Relaxed structures: SrCaAg

Superlattices of SrCaAg and BaCaAg were built with (001) interfaces. Each has n planes of Sr and then n of Ba, and n was varied. Indices refer to the conventional cell of the ordered crystal (Cmcm). Each stands free: its atoms and lattice relaxed, so the two kinds of layer share one in-plane lattice. The two pure crystals are given unstrained, in the same structure.

SrCaAg (Cmcm), relaxed in PBEsol (VASP):
{"group": "Cmcm", "cell": {"a": 3.835, "b": 17.729, "c": 5.743}, "sites": [["Ag", "4c", 0, 0.4228, 0.75], ["Ca", "4c", 0, 0.2126, 0.25], ["Sr", "4c", 0, 0.0738, 0.75]]}

BaSrCa2Ag2 (Amm2), 1 + 1 superlattice, relaxed in PBEsol (VASP):
{"group": "Amm2", "cell": {"a": 5.825, "b": 3.855, "c": 17.987}, "sites": [["Ag", "2a", 0, 0, 0.4195], ["Ag", "2b", 0.5, 0, 0.5785], ["Ba", "2a", 0, 0, 0.0737], ["Ca", "2a", 0, 0, 0.7884], ["Ca", "2b", 0.5, 0, 0.2142], ["Sr", "2b", 0.5, 0, 0.9257]]}

BaSrCa2Ag2 (C2/m), 2 + 2 superlattice, relaxed in PBEsol (VASP):
{"group": "C2/m", "cell": {"a": 17.821, "b": 3.896, "c": 11.654, "beta": 90.01}, "sites": [["Ag", "4i", 0.0786, 0.5, 0.1162], ["Ag", "4i", 0.082, 0.5, 0.6343], ["Ba", "4i", 0.0731, 0, 0.3737], ["Ca", "4i", 0.2133, 0, 0.6259], ["Ca", "4i", 0.2135, 0, 0.1242], ["Sr", "4i", 0.0738, 0, 0.8767]]}

BaCaAg (Cmcm), relaxed in PBEsol (VASP):
{"group": "Cmcm", "cell": {"a": 3.916, "b": 18.096, "c": 5.906}, "sites": [["Ag", "4c", 0, 0.417, 0.75], ["Ba", "4c", 0, 0.073, 0.75], ["Ca", "4c", 0, 0.2139, 0.25]]}
